Relaxed structures: Ag

In pure Ag, every Ag atom was replaced by La or Au. Each began in the structure of Ag, and the atoms and the lattice relaxed within its symmetry.

La (P63/mmc), relaxed in PBEsol (our DFT code):
{"group": "P6_3/mmc", "cell": {"a": 3.649, "c": 11.757}, "sites": [["La", "2a", 0, 0, 0], ["La", "2c", "1/3", "2/3", 0.25]]}

Au (P63/mmc), relaxed in optB86b-vdW (VASP):
{"group": "P6_3/mmc", "cell": {"a": 2.899, "c": 9.621}, "sites": [["Au", "2a", 0, 0, 0], ["Au", "2c", "1/3", "2/3", 0.25]]}
